Relaxed structures: Sn2GeSi

Films of Sn2GeSi with (001) faces were cut to different thicknesses. Hydrogen caps every broken bond. Indices refer to the conventional cell of the ordered crystal (P21/m). The in-plane lattice was held at the bulk's, and all atoms relaxed.

The (001) surface of Sn2GeSi (P21/m), 7.0 Å film, hydrogen-capped, relaxed in r2SCAN (VASP):
12
Lattice="4.2929 0 0 0 7.4213 0 0 0 20.878" pbc="T T F"
H 3.22 6.894 6.553
H 1.073 2.994 6.805
Ge 1.073 2.97 8.346
Sn 3.22 6.908 8.278
Si 1.073 0.704 9.101
Sn 3.22 4.235 9.188
Sn 1.073 0.698 11.69
Si 3.22 4.23 11.777
Ge 3.22 1.964 12.532
Sn 1.073 5.447 12.6
H 3.22 1.94 14.073
H 1.073 5.46 14.325

The (001) surface of Sn2GeSi (P21/m), 7.0 Å film, hydrogen-capped, relaxed in PBEsol (GPAW):
12
Lattice="4.2825 0 0 0 7.3943 0 0 0 20.878" pbc="T T F"
H 3.212 6.854 6.556
H 1.071 2.999 6.788
Sn 3.212 6.877 8.286
Ge 1.071 2.967 8.353
Si 1.071 0.695 9.103
Sn 3.212 4.222 9.197
Sn 1.071 0.693 11.681
Si 3.212 4.221 11.775
Ge 3.212 1.948 12.525
Sn 1.071 5.433 12.592
H 3.212 1.916 14.09
H 1.071 5.456 14.322

The (001) surface of Sn2GeSi (P21/m), 14.0 Å film, hydrogen-capped, relaxed in r2SCAN (VASP):
20
Lattice="4.2929 0 0 0 7.4213 0 0 0 27.8553" pbc="T T F"
H 3.22 6.9 6.541
H 1.073 2.998 6.797
Ge 1.073 2.975 8.339
Sn 3.22 6.912 8.266
Si 1.073 0.707 9.089
Sn 3.22 4.24 9.183
Sn 1.073 0.7 11.687
Si 3.22 4.225 11.777
Ge 3.22 1.962 12.576
Sn 1.073 5.444 12.631
Sn 3.22 1.956 15.224
Ge 1.073 5.437 15.279
Si 1.073 3.175 16.079
Sn 3.22 6.7 16.169
Sn 1.073 3.16 18.672
Si 3.22 6.693 18.766
Ge 3.22 4.425 19.516
Sn 1.073 0.488 19.589
H 3.22 4.402 21.058
H 1.073 0.5 21.314

The (001) surface of Sn2GeSi (P21/m), 14.0 Å film, hydrogen-capped, relaxed in PBEsol (GPAW):
20
Lattice="4.2825 0 0 0 7.3943 0 0 0 27.8553" pbc="T T F"
H 3.212 6.86 6.558
H 1.071 2.994 6.787
Sn 3.212 6.878 8.29
Ge 1.071 2.967 8.353
Si 1.071 0.695 9.107
Sn 3.212 4.222 9.2
Sn 1.071 0.695 11.695
Si 3.212 4.212 11.783
Ge 3.212 1.947 12.586
Sn 1.071 5.427 12.631
Sn 3.212 1.946 15.225
Ge 1.071 5.426 15.269
Si 1.071 3.161 16.072
Sn 3.212 6.678 16.16
Sn 1.071 3.151 18.656
Si 3.212 6.678 18.748
Ge 3.212 4.406 19.502
Sn 1.071 0.495 19.566
H 3.212 4.379 21.069
H 1.071 0.513 21.297

The (001) surface of Sn2GeSi (P21/m), 20.9 Å film, hydrogen-capped, relaxed in r2SCAN (VASP):
28
Lattice="4.2929 0 0 0 7.4213 0 0 0 34.8326" pbc="T T F"
H 3.22 6.893 6.527
H 1.073 2.991 6.785
Ge 1.073 2.967 8.327
Sn 3.22 6.904 8.252
Si 1.073 0.7 9.077
Sn 3.22 4.232 9.17
Sn 1.073 0.696 11.675
Si 3.22 4.219 11.765
Ge 3.22 1.958 12.567
Sn 1.073 5.44 12.618
Sn 3.22 1.956 15.218
Ge 1.073 5.441 15.268
Si 1.073 3.179 16.066
Sn 3.22 6.7 16.164
Sn 1.073 3.167 18.669
Si 3.22 6.688 18.766
Sn 1.073 0.49 19.614
Ge 3.22 4.426 19.565
Sn 3.22 4.426 22.214
Ge 1.073 0.487 22.265
Si 1.073 5.647 23.068
Sn 3.22 1.749 23.158
Sn 1.073 5.634 25.663
Si 3.22 1.746 25.756
Ge 3.22 6.9 26.506
Sn 1.073 2.962 26.58
H 3.22 6.876 28.047
H 1.073 2.974 28.306

The (001) surface of Sn2GeSi (P21/m), 20.9 Å film, hydrogen-capped, relaxed in PBEsol (GPAW):
28
Lattice="4.2825 0 0 0 7.3943 0 0 0 34.8326" pbc="T T F"
H 3.212 6.854 6.559
H 1.071 2.99 6.788
Sn 3.212 6.872 8.291
Ge 1.071 2.961 8.354
Si 1.071 0.69 9.108
Sn 3.212 4.216 9.201
Sn 1.071 0.691 11.696
Si 3.212 4.208 11.784
Ge 3.212 1.943 12.588
Sn 1.071 5.423 12.632
Sn 3.212 1.945 15.229
Ge 1.071 5.426 15.272
Si 1.071 3.161 16.073
Sn 3.212 6.677 16.166
Sn 1.071 3.153 18.667
Si 3.212 6.67 18.759
Sn 1.071 0.491 19.604
Ge 3.212 4.404 19.561
Ge 1.071 0.494 22.245
Sn 3.212 4.408 22.201
Si 1.071 5.623 23.048
Sn 3.212 1.746 23.137
Sn 1.071 5.614 25.632
Si 3.212 1.747 25.725
Sn 1.071 2.958 26.542
Ge 3.212 6.869 26.478
H 3.212 6.841 28.045
H 1.071 2.977 28.273
